Relaxed structures from a DFT study of H on Te's site in ZnTe (F-43m)

They can include metastable forms and reference structures, such as a clean host or a free molecule. Learned potentials proposed many of the starting structures, and made any amorphous part.

A periodic cell (HTe26Zn27, charge -1), relaxed in r2SCAN+rVV10:
54
Lattice="9.1221 0 -9.1221 0 9.1221 -9.1221 9.1221 9.1221 0" pbc="T T T"
Zn 15.176 15.219 -18.139
Zn 11.665 10.762 -17.319
Te 13.582 13.569 -16.834
Te 16.814 16.856 -16.79
Zn 12.233 9.469 -15.395
Zn 12.277 15.188 -15.289
Zn 9.188 6.226 -15.214
Zn 15.203 12.302 -15.241
Te 10.763 7.758 -13.783
Te 13.776 10.694 -13.667
Te 10.728 13.705 -13.652
Te 16.797 13.763 -13.739
Te 13.715 16.734 -13.711
Te 7.543 10.644 -13.58
Zn 6.146 6.12 -12.199
Zn 9.209 9.123 -12.175
Zn 9.185 3.184 -12.14
Zn 12.06 6.105 -12.141
Zn 3.109 9.142 -12.141
Zn 12.234 12.149 -12.133
Zn 9.137 15.207 -12.12
Zn 5.948 12.159 -11.983
Te 16.665 10.695 -10.782
Te 7.675 7.6 -10.659
Te 13.689 7.59 -10.645
Te 10.669 10.665 -10.621
Te 7.595 13.691 -10.593
Te 13.72 13.736 -10.648
Te 10.669 16.728 -10.632
Te 10.776 4.46 -10.545
Te 4.424 10.619 -10.434
Zn 9.251 6.06 -9.211
Zn 15.198 12.141 -9.163
Zn 3.097 6.128 -9.085
Zn 6.119 9.096 -9.139
Zn 12.182 9.114 -9.116
Zn 9.136 12.182 -9.078
H 10.064 1.457 -8.826
Te 7.661 4.518 -7.665
Te 10.656 7.601 -7.588
Te 7.606 10.649 -7.585
Te 13.684 10.661 -7.599
Te 10.67 13.717 -7.587
Te 4.641 7.58 -7.547
Zn 6.111 0.026 -6.111
Zn 6.13 6.024 -6.077
Zn 9.152 9.157 -6.07
Zn 3.045 3.065 -6.047
Zn 8.874 3.309 -5.754
Te 7.635 7.573 -4.565
Te 4.564 4.566 -4.516
Te 10.662 10.651 -4.528
Zn 6.063 9.091 -3.069
Zn 0.032 0.184 -0.163

A periodic cell (HTe26Zn27, charge -3), relaxed in r2SCAN+rVV10:
54
Lattice="9.1221 0 -9.1221 0 9.1221 -9.1221 9.1221 9.1221 0" pbc="T T T"
Zn 15.116 15.198 -18.132
Te 13.484 13.587 -16.879
Te 16.754 16.819 -16.859
Zn 10.429 10.628 -16.674
Zn 9.092 6.203 -15.276
Zn 12.103 9.237 -15.35
Zn 9.441 12.143 -15.273
Zn 15.114 12.309 -15.324
Te 13.637 10.682 -13.798
Te 16.725 13.728 -13.779
Te 13.733 16.792 -13.755
Te 10.669 7.637 -13.723
Te 7.635 10.762 -13.709
Te 10.664 13.82 -13.668
Zn 15.121 9.196 -12.257
Zn 9.145 3.189 -12.157
Zn 6.114 6.141 -12.228
Zn 3.146 9.192 -12.152
Zn 9.125 9.18 -12.237
Zn 12.182 12.238 -12.236
Zn 12.045 6.055 -12.098
Zn 6.008 12.088 -12.087
Te 16.648 10.693 -10.803
Te 7.654 7.621 -10.689
Te 13.673 7.619 -10.681
Te 10.658 10.702 -10.685
Te 7.56 13.736 -10.659
Te 13.717 13.727 -10.68
Te 10.663 16.792 -10.694
Te 10.729 4.442 -10.531
Te 4.449 10.717 -10.507
Zn 9.266 0.35 -9.217
Zn 6.165 3.105 -9.156
Zn 9.184 6.049 -9.201
Zn 3.085 6.191 -9.168
Zn 6.078 9.162 -9.22
Zn 12.182 9.169 -9.154
Zn 9.115 12.239 -9.157
H 2.142 9.235 -7.66
Te 7.699 4.552 -7.59
Te 4.683 7.579 -7.608
Te 10.647 7.646 -7.63
Te 7.594 10.692 -7.641
Te 13.712 10.698 -7.635
Te 10.665 13.75 -7.643
Zn 12.255 6.099 -6.155
Zn 6.187 0.064 -6.125
Zn 3.058 3.105 -6.093
Zn 6.152 6.045 -6.111
Zn 9.134 9.198 -6.105
Te 7.601 7.644 -4.586
Te 10.664 10.689 -4.569
Te 4.569 4.593 -4.537
Zn 9.132 6.162 -3.017

A periodic cell (HTe26Zn27, charge -2, atomic moments summing to 0.5 μB), relaxed in r2SCAN+rVV10:
54
Lattice="9.1221 0 -9.1221 0 9.1221 -9.1221 9.1221 9.1221 0" pbc="T T T"
Zn 15.19 15.194 -18.156
Te 13.582 13.601 -16.848
Te 16.818 16.81 -16.774
Zn 10.659 10.605 -16.537
Zn 12.133 9.242 -15.298
Zn 15.182 12.294 -15.28
Zn 12.317 15.227 -15.27
Zn 9.19 6.171 -15.2
Zn 6.188 9.204 -15.206
Zn 9.355 12.207 -15.231
Te 10.754 7.602 -13.659
Te 7.702 10.72 -13.686
Te 13.7 10.688 -13.741
Te 16.774 13.726 -13.731
Te 10.731 13.795 -13.66
Te 13.769 16.784 -13.717
Zn 6.161 6.146 -12.192
Zn 9.19 9.139 -12.194
Zn 12.228 12.218 -12.185
Zn 9.197 3.172 -12.128
Zn 12.105 5.986 -12.053
Zn 3.191 9.221 -12.144
Zn 6.071 12.09 -12.083
Te 16.653 10.668 -10.805
Te 13.71 7.592 -10.654
Te 10.697 10.683 -10.655
Te 13.75 13.735 -10.654
Te 10.719 16.768 -10.677
Te 7.684 7.626 -10.645
Te 7.626 13.716 -10.644
Te 10.766 4.405 -10.475
Te 4.501 10.728 -10.505
Zn 6.166 3.075 -9.15
Zn 9.233 6.056 -9.192
Zn 6.109 9.18 -9.195
Zn 3.11 6.15 -9.119
Zn 12.211 9.145 -9.131
Zn 9.16 12.21 -9.125
H 9.826 1.427 -8.825
Te 7.694 4.558 -7.61
Te 4.64 7.632 -7.596
Te 10.686 7.628 -7.606
Te 7.635 10.677 -7.612
Te 13.74 10.679 -7.618
Te 10.702 13.723 -7.607
Zn 3.097 3.079 -6.064
Zn 6.132 6.067 -6.109
Zn 9.18 9.184 -6.094
Te 7.637 7.619 -4.592
Te 4.618 4.569 -4.527
Te 10.691 10.675 -4.548
Zn 6.026 9.13 -3.128
Zn 9.157 6.138 -3.025
Zn 9.119 9.189 -0.183

A periodic cell (HTe26Zn27, atomic moments summing to 0.4 μB), relaxed in r2SCAN+rVV10:
54
Lattice="9.1221 0 -9.1221 0 9.1221 -9.1221 9.1221 9.1221 0" pbc="T T T"
Zn 15.153 15.18 -18.198
Zn 11.901 11.611 -17.914
Te 13.572 13.534 -16.776
Te 16.769 16.8 -16.806
H 11.629 10.519 -16.531
Zn 9.145 6.187 -15.232
Zn 15.215 12.229 -15.2
Te 10.724 7.727 -13.802
Te 13.721 10.672 -13.676
Te 10.679 13.691 -13.658
Te 16.782 13.733 -13.716
Te 13.699 16.697 -13.735
Te 7.537 10.616 -13.64
Zn 6.112 6.098 -12.191
Zn 9.186 9.122 -12.194
Zn 15.189 9.114 -12.157
Zn 12.187 18.223 -12.205
Zn 9.141 3.103 -12.144
Zn 12.1 6.093 -12.147
Zn 12.19 12.143 -12.136
Zn 9.124 15.235 -12.116
Te 7.671 7.576 -10.678
Te 16.697 10.675 -10.686
Te 13.689 13.713 -10.656
Te 13.668 7.586 -10.635
Te 4.512 10.578 -10.58
Te 10.639 10.648 -10.634
Te 7.587 13.687 -10.62
Te 10.654 16.762 -10.626
Te 10.718 4.418 -10.52
Zn 9.229 0.221 -9.153
Zn 9.195 6.057 -9.154
Zn 3.051 6.107 -9.124
Zn 6.15 9.094 -9.149
Zn 12.161 9.125 -9.121
Zn 15.17 12.149 -9.149
Zn 9.122 12.18 -9.102
Te 7.563 4.581 -7.646
Te 4.577 7.624 -7.618
Te 10.64 7.602 -7.597
Te 7.603 10.646 -7.596
Te 13.66 10.657 -7.603
Te 10.646 13.708 -7.604
Zn 3.109 9.393 -6.285
Zn 3.02 3.061 -6.067
Zn 6.053 6.113 -6.062
Zn 12.192 6.056 -6.148
Zn 9.122 9.141 -6.075
Zn 15.202 9.115 -6.146
Zn 8.806 3.339 -5.781
Te 7.605 7.595 -4.551
Te 10.639 10.641 -4.552
Te 4.539 4.569 -4.541
Zn 6.003 3.058 -2.957

A periodic cell (HTe26Zn27, charge +1), relaxed in r2SCAN+rVV10:
54
Lattice="9.1221 0 -9.1221 0 9.1221 -9.1221 9.1221 9.1221 0" pbc="T T T"
Te 13.686 13.689 -16.672
Te 16.711 16.713 -16.672
H 10.215 11.002 -16.368
Zn 9.323 11.919 -15.445
Te 10.585 13.6 -13.765
Te 10.589 7.593 -13.673
Te 7.638 10.665 -13.739
Te 13.687 10.691 -13.668
Te 16.713 13.687 -13.678
Te 13.664 16.709 -13.683
Zn 12.151 6.087 -12.156
Zn 15.203 9.129 -12.159
Zn 12.102 12.208 -12.163
Zn 6.063 6.099 -12.149
Zn 9.074 9.171 -12.149
Te 4.549 10.598 -10.653
Te 13.67 13.676 -10.65
Te 10.644 16.667 -10.682
Te 10.58 4.566 -10.648
Te 7.593 7.597 -10.641
Te 13.68 7.598 -10.641
Te 10.639 10.634 -10.646
Te 16.704 10.693 -10.647
Te 7.581 13.669 -10.644
Zn 6.06 3.087 -9.079
Zn 9.071 6.093 -9.072
Zn 15.202 6.087 -9.116
Zn 6.102 9.125 -9.11
Zn 12.154 9.129 -9.118
Zn 9.109 12.151 -9.143
Zn 12.132 15.16 -9.118
Te 7.646 4.496 -7.563
Te 4.564 7.559 -7.634
Te 10.638 7.592 -7.607
Te 7.607 10.625 -7.606
Te 13.677 10.634 -7.606
Te 10.63 13.643 -7.609
Zn 3.048 3.034 -6.081
Zn 6.108 6.034 -6.082
Zn 9.114 9.099 -6.09
Zn 6.126 12.152 -6.096
Zn 9.141 15.158 -6.098
Zn 6.052 0.039 -6.041
Zn 12.104 6.082 -6.044
Zn 3.316 8.851 -5.801
Te 4.544 4.552 -4.554
Te 7.585 7.593 -4.564
Te 10.629 10.624 -4.584
Zn 6.099 3.025 -3.076
Zn 9.102 6.013 -3.107
Zn 12.132 9.119 -3.076
Zn 9.132 12.149 -3.087
Zn 8.831 8.84 -0.286
Zn 3.283 3.309 -0.247

A periodic cell (HTe26Zn27, charge +1), relaxed in r2SCAN+rVV10:
54
Lattice="9.1221 0 -9.1221 0 9.1221 -9.1221 9.1221 9.1221 0" pbc="T T T"
Zn 12.099 11.848 -17.892
H 11.437 10.803 -16.852
Te 13.671 13.659 -16.727
Te 16.697 16.7 -16.69
Zn 15.264 12.243 -15.215
Te 10.673 7.629 -13.706
Te 7.587 10.614 -13.667
Te 13.689 10.735 -13.7
Te 10.68 13.72 -13.677
Te 13.693 16.728 -13.672
Te 16.777 13.704 -13.647
Zn 6.115 6.113 -12.162
Zn 9.168 9.136 -12.15
Zn 15.159 9.136 -12.198
Zn 9.202 3.095 -12.123
Zn 12.144 6.034 -12.1
Zn 12.148 12.182 -12.127
Te 16.677 10.699 -10.678
Te 13.688 13.71 -10.651
Te 10.677 16.735 -10.655
Te 7.663 7.585 -10.648
Te 13.675 7.606 -10.645
Te 4.553 10.659 -10.596
Te 10.644 10.656 -10.631
Te 7.609 13.686 -10.647
Te 10.741 4.425 -10.486
Zn 6.14 9.146 -9.174
Zn 9.194 6.063 -9.144
Zn 12.15 9.119 -9.121
Zn 9.109 12.172 -9.113
Zn 15.138 12.157 -9.106
Zn 12.144 15.185 -9.11
Te 4.554 7.635 -7.668
Te 7.552 4.597 -7.649
Te 10.639 7.604 -7.595
Te 7.601 10.645 -7.599
Te 13.647 10.642 -7.596
Te 10.641 13.677 -7.603
Zn 3.025 3.054 -6.061
Zn 0.04 6.084 -6.073
Zn 6.034 6.129 -6.083
Zn 12.205 6.12 -6.115
Zn 9.125 9.145 -6.081
Zn 15.159 9.149 -6.093
Zn 3.206 9.096 -6.019
Zn 8.808 3.372 -5.789
Te 4.552 4.566 -4.561
Te 7.587 7.616 -4.572
Te 10.639 10.642 -4.551
Zn 3.084 0.058 -3.048
Zn 6.051 3.057 -3.01
Zn 9.112 6.112 -3.042
Zn 8.784 8.834 -0.321
Zn 6.05 6.058 -0.013

A periodic cell (HTe26Zn27, atomic moments summing to 0.5 μB), relaxed in r2SCAN+rVV10:
54
Lattice="9.1221 0 -9.1221 0 9.1221 -9.1221 9.1221 9.1221 0" pbc="T T T"
Zn 9.428 9.261 -17.957
H 10.581 9.812 -16.798
Te 13.719 13.707 -16.677
Te 16.766 16.757 -16.722
Zn 11.78 9.36 -15.585
Zn 18.203 15.199 -15.172
Zn 15.169 12.089 -15.147
Te 10.627 7.659 -13.768
Te 13.561 10.525 -13.808
Te 7.582 10.62 -13.684
Te 16.708 13.628 -13.667
Te 10.686 13.705 -13.653
Te 13.691 16.721 -13.68
Zn 12.136 6.172 -12.215
Zn 9.153 9.112 -12.161
Zn 15.199 9.229 -12.165
Zn 12.213 12.086 -12.205
Zn 15.208 15.182 -12.163
Zn 18.205 12.096 -12.133
Te 10.598 4.588 -10.679
Te 7.594 7.601 -10.653
Te 13.684 7.622 -10.659
Te 4.559 10.616 -10.655
Te 13.699 13.624 -10.671
Te 10.634 10.651 -10.645
Te 7.59 13.7 -10.649
Te 10.648 16.745 -10.611
Te 16.836 10.543 -10.532
Zn 15.233 12.098 -9.167
Zn 12.197 15.189 -9.173
Zn 9.131 6.129 -9.11
Zn 15.23 6.154 -9.116
Zn 6.09 9.107 -9.093
Zn 12.171 9.142 -9.139
Zn 9.119 12.193 -9.121
Te 7.556 4.594 -7.644
Te 10.64 7.629 -7.602
Te 4.47 7.66 -7.624
Te 7.599 10.65 -7.608
Te 13.67 10.654 -7.604
Te 10.632 13.711 -7.614
Zn 3.021 3.076 -6.096
Zn 12.152 6.129 -6.093
Zn 6.016 6.178 -6.105
Zn 9.103 9.141 -6.069
Zn 15.184 9.11 -6.125
Zn 8.856 3.346 -5.82
Te 4.541 4.591 -4.577
Te 7.582 7.621 -4.559
Te 10.645 10.646 -4.569
Zn 6.063 3.077 -3.051
Zn 12.129 9.103 -3.06
Zn 9.122 6.145 -3.017
Zn 3.306 3.347 -0.26

A periodic cell (HTe26Zn27, atomic moments summing to 0.4 μB), relaxed in r2SCAN+rVV10:
54
Lattice="9.1221 0 -9.1221 0 9.1221 -9.1221 9.1221 9.1221 0" pbc="T T T"
H 9.654 10.502 -16.897
Te 13.709 13.718 -16.658
Te 16.691 16.748 -16.694
Zn 9.383 11.653 -15.556
Zn 9.1 6.109 -15.198
Zn 15.236 12.163 -15.168
Zn 12.164 9.227 -15.113
Te 7.641 10.61 -13.753
Te 10.525 13.56 -13.788
Te 10.629 7.633 -13.688
Te 16.712 13.717 -13.654
Te 13.707 10.685 -13.624
Te 13.599 16.712 -13.637
Zn 12.161 6.105 -12.178
Zn 12.11 12.237 -12.182
Zn 18.21 12.151 -12.166
Zn 6.041 6.108 -12.13
Zn 9.094 9.136 -12.137
Zn 9.18 15.225 -12.148
Te 4.594 10.625 -10.657
Te 10.605 4.564 -10.641
Te 7.584 7.594 -10.605
Te 13.67 7.603 -10.637
Te 10.637 10.648 -10.645
Te 16.677 10.677 -10.634
Te 7.607 13.688 -10.648
Te 13.609 13.733 -10.619
Te 10.54 16.857 -10.508
Zn 6.048 3.111 -9.127
Zn 9.085 6.072 -9.059
Zn 15.225 6.113 -9.127
Zn 2.99 6.173 -9.101
Zn 6.09 9.131 -9.06
Zn 12.152 9.146 -9.111
Zn 9.131 12.185 -9.122
Zn 9.049 0.275 -8.893
Te 7.694 4.426 -7.559
Te 10.638 7.6 -7.597
Te 7.617 10.659 -7.584
Te 13.673 10.651 -7.598
Te 10.626 13.706 -7.588
Te 4.531 7.644 -7.539
Zn 3.032 3.058 -6.084
Zn 6.137 6.047 -6.099
Zn 9.122 9.123 -6.068
Zn 12.072 6.058 -6.017
Zn 15.132 9.102 -6.036
Te 4.563 4.563 -4.566
Te 7.609 7.591 -4.554
Te 10.63 10.653 -4.557
Zn 6.143 3.048 -3.1
Zn 6.098 9.117 -3.024
Zn 12.082 9.127 -2.988
Zn 3.313 3.31 -0.221

A periodic cell (HTe26Zn27, charge -1), relaxed in r2SCAN+rVV10:
54
Lattice="9.1221 0 -9.1221 0 9.1221 -9.1221 9.1221 9.1221 0" pbc="T T T"
H 10.392 9.697 -17.187
Te 13.72 13.718 -16.661
Te 16.727 16.736 -16.721
Zn 10.94 10.087 -15.487
Zn 9.115 6.103 -15.171
Zn 6.128 9.161 -15.173
Zn 12.166 15.256 -15.152
Zn 9.5 11.985 -15.053
Zn 15.157 12.074 -15.118
Te 10.605 7.782 -13.826
Te 13.521 10.527 -13.816
Te 16.726 13.646 -13.683
Te 13.748 16.731 -13.653
Te 7.602 10.694 -13.625
Te 10.723 13.754 -13.568
Zn 12.158 6.26 -12.314
Zn 15.185 9.232 -12.235
Zn 12.289 12.138 -12.171
Zn 6.118 6.049 -12.123
Zn 9.103 9.108 -12.138
Te 10.645 4.645 -10.745
Te 13.689 7.651 -10.678
Te 10.649 10.668 -10.65
Te 10.714 16.643 -10.654
Te 7.624 7.57 -10.593
Te 4.565 10.592 -10.603
Te 16.824 10.555 -10.604
Te 13.782 13.617 -10.588
Te 7.586 13.703 -10.625
Zn 6.245 3.029 -9.074
Zn 3.191 6.099 -9.083
Zn 9.141 6.051 -9.061
Zn 15.198 6.145 -9.128
Zn 0.169 9.053 -9.069
Zn 12.184 9.172 -9.129
Zn 9.142 12.191 -9.108
Zn 6.085 9.034 -9.025
Te 10.676 7.619 -7.6
Te 7.605 10.653 -7.598
Te 13.727 10.66 -7.594
Te 10.661 13.721 -7.604
Te 7.825 4.41 -7.482
Te 4.524 7.659 -7.496
Zn 6.152 6.072 -6.195
Zn 3.063 3.078 -6.096
Zn 9.124 9.128 -6.081
Te 4.577 4.611 -4.588
Te 7.597 7.605 -4.576
Te 10.674 10.64 -4.58
Zn 6.037 3.08 -3.016
Zn 9.108 6.127 -3.029
Zn 12.153 9.102 -3.05
Zn 9.125 12.12 -3.038
Zn 3.318 3.381 -0.279

A periodic cell (HTe26Zn27, charge -1), relaxed in r2SCAN+rVV10:
54
Lattice="9.1221 0 -9.1221 0 9.1221 -9.1221 9.1221 9.1221 0" pbc="T T T"
H 10.325 9.84 -17.185
Te 13.709 13.727 -16.667
Te 16.738 16.758 -16.735
Zn 11.026 10.185 -15.427
Zn 9.123 6.12 -15.189
Zn 6.135 9.169 -15.183
Zn 9.494 12.021 -15.066
Zn 15.178 12.101 -15.139
Te 10.619 7.784 -13.842
Te 13.541 10.562 -13.826
Te 16.735 13.664 -13.69
Te 13.75 16.747 -13.658
Te 7.608 10.701 -13.633
Te 10.714 13.79 -13.56
Zn 12.149 6.261 -12.321
Zn 9.118 9.112 -12.152
Zn 15.187 9.223 -12.246
Zn 12.283 12.163 -12.185
Zn 12.158 18.236 -12.161
Zn 6.118 6.064 -12.133
Te 10.646 4.636 -10.745
Te 13.688 7.646 -10.685
Te 10.656 10.677 -10.66
Te 7.636 7.576 -10.604
Te 4.57 10.601 -10.594
Te 16.814 10.567 -10.624
Te 13.785 13.628 -10.601
Te 7.59 13.712 -10.629
Te 10.717 16.688 -10.621
Zn 6.237 3.031 -9.091
Zn 3.198 6.107 -9.093
Zn 9.151 6.06 -9.068
Zn 15.206 6.156 -9.124
Zn 12.188 9.178 -9.143
Zn 9.154 12.208 -9.12
Zn 6.101 9.039 -9.027
Zn 0.187 9.132 -9.041
Te 10.681 7.628 -7.609
Te 7.623 10.664 -7.608
Te 13.727 10.661 -7.603
Te 10.673 13.724 -7.608
Te 7.825 4.411 -7.506
Te 4.538 7.653 -7.511
Zn 6.156 6.071 -6.197
Zn 3.069 3.078 -6.1
Zn 9.133 9.139 -6.086
Zn 12.166 6.153 -6.029
Te 4.581 4.607 -4.588
Te 7.611 7.605 -4.581
Te 10.681 10.643 -4.577
Zn 6.049 3.077 -3.02
Zn 9.125 6.162 -2.998
Zn 9.123 12.126 -3.049
Zn 3.312 3.373 -0.273

A periodic cell (HTe26Zn27, charge -2, atomic moments summing to 0.5 μB), relaxed in r2SCAN+rVV10:
54
Lattice="9.1221 0 -9.1221 0 9.1221 -9.1221 9.1221 9.1221 0" pbc="T T T"
Zn 15.211 15.228 -18.156
H 10.209 10.302 -18.083
Te 13.6 13.623 -16.863
Te 16.843 16.845 -16.774
Zn 10.628 10.641 -16.528
Zn 9.272 12.196 -15.279
Zn 15.193 12.323 -15.284
Zn 12.304 15.225 -15.284
Zn 9.2 6.189 -15.197
Zn 12.128 9.298 -15.247
Te 7.656 10.744 -13.672
Te 13.732 10.716 -13.719
Te 16.786 13.745 -13.725
Te 10.708 13.756 -13.719
Te 13.759 16.784 -13.731
Te 10.737 7.636 -13.644
Zn 6.153 6.153 -12.198
Zn 9.158 9.165 -12.19
Zn 15.184 9.162 -12.217
Zn 12.213 12.232 -12.196
Zn 9.218 3.195 -12.122
Zn 3.172 9.202 -12.146
Zn 6.021 12.109 -12.072
Zn 12.097 6.028 -12.042
Te 16.69 10.704 -10.754
Te 10.695 16.698 -10.752
Te 10.688 10.698 -10.66
Te 7.605 13.72 -10.652
Te 13.735 13.747 -10.665
Te 7.658 7.646 -10.649
Te 13.72 7.622 -10.648
Te 10.77 4.438 -10.461
Te 4.457 10.738 -10.506
Zn 9.213 6.082 -9.2
Zn 6.081 9.203 -9.202
Zn 6.147 3.109 -9.14
Zn 3.091 6.161 -9.135
Zn 12.207 9.166 -9.133
Zn 9.145 12.22 -9.132
Te 7.647 4.619 -7.607
Te 10.68 7.642 -7.612
Te 4.584 7.681 -7.608
Te 7.621 10.688 -7.619
Te 13.731 10.699 -7.615
Te 10.687 13.735 -7.615
Zn 6.179 0.094 -6.087
Zn 3.082 3.102 -6.064
Zn 6.072 6.128 -6.113
Zn 9.174 9.2 -6.1
Te 7.622 7.639 -4.601
Te 4.589 4.601 -4.525
Te 10.688 10.688 -4.549
Zn 9.131 6.087 -3.091
Zn 9.146 9.164 -0.226

A periodic cell (HTe26Zn27, charge -3), relaxed in r2SCAN+rVV10:
54
Lattice="9.1221 0 -9.1221 0 9.1221 -9.1221 9.1221 9.1221 0" pbc="T T T"
Zn 15.241 15.262 -18.085
Zn 9.816 9.709 -18.01
Te 13.568 13.631 -16.859
Te 16.802 16.879 -16.752
H 10.613 9.306 -16.502
Zn 11.089 11.525 -15.849
Zn 11.855 9.204 -15.28
Zn 9.028 6.168 -15.191
Zn 15.029 12.193 -15.23
Zn 12.145 15.107 -15.202
Zn 6.13 9.138 -15.136
Te 10.556 13.54 -13.81
Te 13.64 10.552 -13.664
Te 7.646 10.722 -13.726
Te 16.625 13.679 -13.719
Te 13.642 16.704 -13.717
Te 10.574 7.59 -13.588
Zn 12.14 12.203 -12.214
Zn 9.19 15.164 -12.193
Zn 15.144 15.215 -12.15
Zn 12.183 6.137 -12.117
Zn 8.994 9.174 -12.145
Zn 15.262 9.23 -12.078
Zn 6.079 12.101 -12.139
Zn 18.158 12.221 -12.145
Zn 12.17 18.214 -12.148
Te 10.563 4.648 -10.665
Te 7.498 7.628 -10.596
Te 13.716 7.635 -10.589
Te 4.41 10.703 -10.574
Te 10.614 10.651 -10.629
Te 13.671 13.649 -10.614
Te 7.576 13.712 -10.623
Te 10.617 16.743 -10.632
Te 16.835 10.626 -10.529
Zn 11.394 2.644 -9.125
Zn 6.182 3.117 -9.066
Zn 3.041 6.126 -9.139
Zn 8.996 6.081 -9.06
Zn 5.955 9.165 -9.093
Zn 12.155 9.162 -9.086
Zn 9.098 12.195 -9.104
Te 10.616 7.608 -7.586
Te 7.545 10.662 -7.585
Te 13.692 10.672 -7.57
Te 10.613 13.724 -7.571
Te 7.725 4.469 -7.467
Te 4.486 7.63 -7.525
Zn 3.033 3.081 -6.057
Zn 6.137 6.07 -6.137
Zn 9.097 9.146 -6.061
Te 4.567 4.589 -4.53
Te 7.596 7.609 -4.524
Te 10.618 10.669 -4.535

A periodic cell (HTe26Zn27, charge -3), relaxed in r2SCAN+rVV10:
54
Lattice="9.1221 0 -9.1221 0 9.1221 -9.1221 9.1221 9.1221 0" pbc="T T T"
Zn 15.086 15.13 -18.135
Te 13.512 13.517 -16.818
Te 16.724 16.701 -16.774
Zn 10.616 11.098 -16.671
H 11.919 10.585 -15.718
Zn 12.225 15.161 -15.273
Zn 15.073 12.193 -15.19
Zn 18.187 15.214 -15.184
Te 10.658 7.685 -13.832
Te 7.637 10.818 -13.836
Te 13.726 16.739 -13.765
Te 13.762 10.501 -13.657
Te 16.742 13.613 -13.689
Te 10.647 13.753 -13.666
Zn 9.123 9.241 -12.338
Zn 12.24 12.117 -12.311
Zn 3.151 9.153 -12.178
Zn 15.248 15.219 -12.23
Zn 12.082 6.17 -12.137
Zn 9.203 3.142 -12.032
Zn 15.362 9.349 -11.995
Te 7.632 7.7 -10.774
Te 10.652 10.671 -10.706
Te 13.743 13.63 -10.729
Te 7.565 13.707 -10.658
Te 10.701 16.738 -10.69
Te 13.734 7.642 -10.642
Te 4.431 10.763 -10.594
Te 10.765 4.574 -10.527
Te 17.003 10.62 -10.408
Zn 9.161 6.17 -9.254
Zn 6.061 9.237 -9.284
Zn 12.181 9.156 -9.153
Zn 9.114 12.189 -9.161
Zn 12.234 15.181 -9.242
Zn 6.2 3.074 -9.143
Zn 0.504 9.151 -8.698
Te 7.489 4.829 -7.659
Te 4.561 7.651 -7.739
Te 10.65 13.722 -7.65
Te 10.653 7.644 -7.613
Te 7.583 10.668 -7.633
Te 13.706 10.702 -7.632
Zn 2.47 8.979 -6.896
Zn 9.174 3.334 -6.351
Zn 6.152 0.037 -6.129
Zn 3.049 3.109 -6.089
Zn 9.136 9.193 -6.091
Zn 6.006 6.271 -6.036
Te 4.547 4.641 -4.555
Te 10.668 10.688 -4.55
Te 7.624 7.689 -4.515
Zn 6.032 3 -3.038
Zn 9.141 6.129 -3.016

A periodic cell (HTe26Zn27, charge -1), relaxed in r2SCAN+rVV10:
54
Lattice="9.1221 0 -9.1221 0 9.1221 -9.1221 9.1221 9.1221 0" pbc="T T T"
H 10.37 9.755 -17.217
Te 13.688 13.712 -16.667
Te 16.72 16.745 -16.726
Zn 10.939 10.139 -15.487
Zn 9.1 6.103 -15.18
Zn 6.12 9.16 -15.17
Zn 9.469 12.005 -15.074
Zn 15.148 12.079 -15.13
Te 10.586 7.779 -13.839
Te 13.518 10.542 -13.815
Te 16.709 13.648 -13.688
Te 13.732 16.728 -13.657
Te 7.582 10.697 -13.621
Te 10.694 13.76 -13.562
Zn 12.13 6.262 -12.316
Zn 15.168 9.221 -12.232
Zn 12.259 12.136 -12.173
Zn 6.099 6.047 -12.127
Zn 9.087 9.104 -12.144
Te 10.621 4.637 -10.746
Te 13.667 7.64 -10.672
Te 7.608 7.564 -10.598
Te 4.542 10.587 -10.594
Te 16.806 10.559 -10.61
Te 10.628 10.659 -10.646
Te 13.763 13.611 -10.596
Te 7.567 13.697 -10.621
Te 10.699 16.651 -10.642
Zn 6.216 3.019 -9.082
Zn 9.121 6.049 -9.063
Zn 3.172 6.087 -9.085
Zn 15.186 6.144 -9.12
Zn 0.17 9.082 -9.059
Zn 12.164 9.168 -9.126
Zn 9.125 12.191 -9.107
Zn 6.073 9.028 -9.023
Te 10.656 7.608 -7.601
Te 7.6 10.646 -7.6
Te 13.71 10.648 -7.592
Te 10.647 13.707 -7.6
Te 7.795 4.406 -7.496
Te 4.508 7.643 -7.51
Zn 6.132 6.071 -6.19
Zn 3.054 3.071 -6.094
Zn 9.112 9.123 -6.079
Zn 12.145 6.131 -6.025
Te 4.559 4.604 -4.581
Te 7.589 7.596 -4.572
Te 10.66 10.635 -4.578
Zn 6.022 3.071 -3.012
Zn 9.095 6.127 -3.011
Zn 12.137 9.097 -3.049
Zn 9.105 12.118 -3.047
Zn 3.29 3.372 -0.282
